Relaxed structures: In3GaAs2Sb2

One point defect at a time was put into In3GaAs2Sb2: In vacancy (site 1 of 3); In vacancy (site 2 of 3). The perfect cell has 32 atoms. Its lattice was held, and the atoms relaxed.

A neutral In vacancy (site 1 of 3) in In3GaAs2Sb2 (Pm), 32-atom cell, relaxed in PBEsol (VASP):
31
Lattice="5.0989 0 7.1733 -2.5365 8.765 7.1641 -2.5365 -8.765 7.1641" pbc="T T T"
In -1.072 -2.106 3.359
In -1.072 2.106 3.359
As 1.295 -2.173 4.515
As 1.295 2.173 4.515
Ga 1.237 -2.198 7.076
Ga 1.237 2.198 7.076
In -2.45 -4.383 7.228
In -2.417 0 7.205
In -2.45 4.383 7.228
As 0.12 -4.388 7.972
As 0.119 0 7.961
As 0.12 4.388 7.972
In -0.109 -4.363 10.687
In -0.126 0 10.688
In -0.109 4.363 10.687
In -3.8 -2.075 11.013
In -3.8 2.075 11.013
Sb 2.555 -4.266 11.601
Sb 2.533 0 11.595
Sb 2.555 4.266 11.601
As -1.272 -2.176 11.796
As -1.272 2.176 11.796
Ga -1.375 -2.087 14.359
Ga -1.375 2.087 14.359
Sb 1.348 -6.891 14.845
Sb 1.348 6.891 14.845
As -2.644 0 15.127
Sb 1.154 -2.162 15.347
Sb 1.154 2.162 15.347
In -2.473 0 17.853
Sb -0.154 0 19.607

A neutral In vacancy (site 2 of 3) in In3GaAs2Sb2 (Pm), 32-atom cell, relaxed in PBEsol (VASP):
31
Lattice="5.0989 0 7.1733 -2.5365 8.765 7.1641 -2.5365 -8.765 7.1641" pbc="T T T"
In 0.044 0.093 0.216
In 2.351 0.104 3.64
In -1.198 -2.152 3.654
As 1.302 -2.219 4.58
As 0.929 2.191 4.581
In -2.366 0.042 6.959
In -2.366 4.341 6.959
Ga 1.17 -2.195 7.124
Ga 1.215 2.191 7.092
In -2.493 -4.475 7.38
As 0.093 -0.001 7.974
As 0.093 4.383 7.974
As 0.08 -4.394 8.063
Sb 3.551 2.191 8.539
In 0.055 0.008 10.728
In 0.055 4.374 10.728
In -0.186 -4.487 10.804
In -3.734 -2.23 10.818
In -3.658 2.191 10.758
Sb 2.843 0.48 11.291
Sb 2.843 3.903 11.291
Sb 2.482 -4.408 11.749
As -1.234 -2.164 11.744
As -1.213 2.191 11.748
Ga -1.367 -2.188 14.288
Ga -1.388 2.191 14.304
Sb 1.195 2.191 15.125
Sb 1.195 -2.112 15.163
As -2.456 0.011 15.227
Sb 1.195 6.494 15.163
Sb -0.054 0.026 18.913
